Relaxed structures: Sr4HgPb2

In Sr4HgPb2, one Pb atom in 8 was replaced by Ga, Ge or In. All runs used one cell of 28 atoms, in which the atoms and the lattice relaxed.

Ga substituting for Pb in Sr4HgPb2 (R-3m), 1 in 8, spin-polarized, relaxed in r2SCAN:
{"group": "R3m", "cell": {"a": 11.398, "c": 27.893}, "sites": [["Ga", "3a", 0, 0, 0.2499], ["Hg", "3a", 0, 0, 0.4986], ["Hg", "9b", 0.1693, 0.3386, 0.8353], ["Pb", "3a", 0, 0, 0.7472], ["Pb", "9b", 0.1671, 0.3342, 0.0816], ["Pb", "9b", 0.1673, 0.3345, 0.585], ["Sr", "3a", 0, 0, 0.128], ["Sr", "3a", 0, 0, 0.374], ["Sr", "3a", 0, 0, 0.6231], ["Sr", "3a", 0, 0, 0.8743], ["Sr", "9b", 0.0019, 0.5009, 0.8744], ["Sr", "9b", 0.167, 0.3339, 0.4592], ["Sr", "9b", 0.1673, 0.3347, 0.7095], ["Sr", "9b", 0.1692, 0.3385, 0.9566]]}

Ga substituting for Pb in Sr4HgPb2 (R-3m), 1 in 8, spin-polarized, relaxed in PBEsol (doubtful):
{"group": "R3m", "cell": {"a": 11.257, "c": 27.573}, "sites": [["Ga", "3a", 0, 0, 0.2487], ["Hg", "3a", 0, 0, 0.499], ["Hg", "9b", 0.1691, 0.3382, 0.835], ["Pb", "3a", 0, 0, 0.7479], ["Pb", "9b", 0.1672, 0.3344, 0.0823], ["Pb", "9b", 0.1673, 0.3346, 0.5845], ["Sr", "3a", 0, 0, 0.128], ["Sr", "3a", 0, 0, 0.3741], ["Sr", "3a", 0, 0, 0.6232], ["Sr", "3a", 0, 0, 0.8744], ["Sr", "9b", 0.0035, 0.5018, 0.8746], ["Sr", "9b", 0.1671, 0.3342, 0.4592], ["Sr", "9b", 0.1672, 0.3344, 0.7093], ["Sr", "9b", 0.1706, 0.3413, 0.9566]]}

Ge substituting for Pb in Sr4HgPb2 (R-3m), 1 in 8, relaxed in r2SCAN:
{"group": "R3m", "cell": {"a": 11.371, "c": 27.836}, "sites": [["Ge", "3a", 0, 0, 0.7529], ["Hg", "3a", 0, 0, 0.0006], ["Hg", "9b", 0.0068, 0.5034, 0.9986], ["Pb", "3a", 0, 0, 0.25], ["Pb", "9b", 0.0005, 0.5002, 0.2482], ["Pb", "9b", 0.0006, 0.5003, 0.7518], ["Sr", "3a", 0, 0, 0.1239], ["Sr", "3a", 0, 0, 0.377], ["Sr", "3a", 0, 0, 0.6304], ["Sr", "3a", 0, 0, 0.8738], ["Sr", "9b", 0.0031, 0.5015, 0.626], ["Sr", "9b", 0.0067, 0.5033, 0.3748], ["Sr", "9b", 0.169, 0.338, 0.2087], ["Sr", "9b", 0.1726, 0.3452, 0.4558]]}

Ge substituting for Pb in Sr4HgPb2 (R-3m), 1 in 8, relaxed in PBEsol:
{"group": "R3m", "cell": {"a": 11.243, "c": 27.486}, "sites": [["Ge", "3a", 0, 0, 0.7526], ["Hg", "3a", 0, 0, 0.0008], ["Hg", "9b", 0.0078, 0.5039, 0.9984], ["Pb", "3a", 0, 0, 0.2508], ["Pb", "9b", 0.0007, 0.5004, 0.2487], ["Pb", "9b", 0.0007, 0.5004, 0.7512], ["Sr", "3a", 0, 0, 0.1241], ["Sr", "3a", 0, 0, 0.3774], ["Sr", "3a", 0, 0, 0.6307], ["Sr", "3a", 0, 0, 0.8739], ["Sr", "9b", 0.0032, 0.5016, 0.6258], ["Sr", "9b", 0.007, 0.5035, 0.3749], ["Sr", "9b", 0.1692, 0.3383, 0.2086], ["Sr", "9b", 0.173, 0.346, 0.4557]]}

In substituting for Pb in Sr4HgPb2 (R-3m), 1 in 8, spin-polarized, relaxed in r2SCAN:
{"group": "R3m", "cell": {"a": 11.425, "c": 28.044}, "sites": [["Hg", "3a", 0, 0, 0.0018], ["Hg", "9b", 0.0112, 0.5056, 0.9965], ["In", "3a", 0, 0, 0.2519], ["Pb", "3a", 0, 0, 0.7538], ["Pb", "9b", 0.0015, 0.5007, 0.7516], ["Pb", "9b", 0.0017, 0.5009, 0.2484], ["Sr", "3a", 0, 0, 0.1245], ["Sr", "3a", 0, 0, 0.3756], ["Sr", "3a", 0, 0, 0.6274], ["Sr", "3a", 0, 0, 0.8769], ["Sr", "9b", 0.0025, 0.5012, 0.6264], ["Sr", "9b", 0.003, 0.5015, 0.3741], ["Sr", "9b", 0.1672, 0.3345, 0.2091], ["Sr", "9b", 0.1676, 0.3351, 0.4567]]}

In substituting for Pb in Sr4HgPb2 (R-3m), 1 in 8, spin-polarized, relaxed in PBEsol (doubtful):
{"group": "R3m", "cell": {"a": 11.293, "c": 27.675}, "sites": [["Hg", "3a", 0, 0, 0.5017], ["Hg", "9b", 0.0104, 0.5052, 0.4971], ["In", "3a", 0, 0, 0.7524], ["Pb", "3a", 0, 0, 0.253], ["Pb", "9b", 0.0016, 0.5008, 0.251], ["Pb", "9b", 0.0017, 0.5009, 0.7488], ["Sr", "3a", 0, 0, 0.1273], ["Sr", "3a", 0, 0, 0.3769], ["Sr", "3a", 0, 0, 0.6248], ["Sr", "3a", 0, 0, 0.8754], ["Sr", "9b", 0.0001, 0.5, 0.3758], ["Sr", "9b", 0.0016, 0.5008, 0.126], ["Sr", "9b", 0.0026, 0.5013, 0.874], ["Sr", "9b", 0.1675, 0.335, 0.9567]]}

In substituting for Pb in Sr4HgPb2 (R-3m), 1 in 8, spin-polarized, relaxed in r2SCAN+rVV10 (doubtful):
{"group": "R3m", "cell": {"a": 11.347, "c": 27.845}, "sites": [["Hg", "3a", 0, 0, 0.5019], ["Hg", "9b", 0.0113, 0.5057, 0.4966], ["In", "3a", 0, 0, 0.7521], ["Pb", "3a", 0, 0, 0.2537], ["Pb", "9b", 0.0016, 0.5008, 0.2513], ["Pb", "9b", 0.0018, 0.5009, 0.7485], ["Sr", "3a", 0, 0, 0.1274], ["Sr", "3a", 0, 0, 0.3769], ["Sr", "3a", 0, 0, 0.6247], ["Sr", "3a", 0, 0, 0.8758], ["Sr", "9b", 0.0026, 0.5013, 0.1262], ["Sr", "9b", 0.0031, 0.5015, 0.8741], ["Sr", "9b", 0.1672, 0.3344, 0.7089], ["Sr", "9b", 0.1675, 0.3351, 0.9567]]}
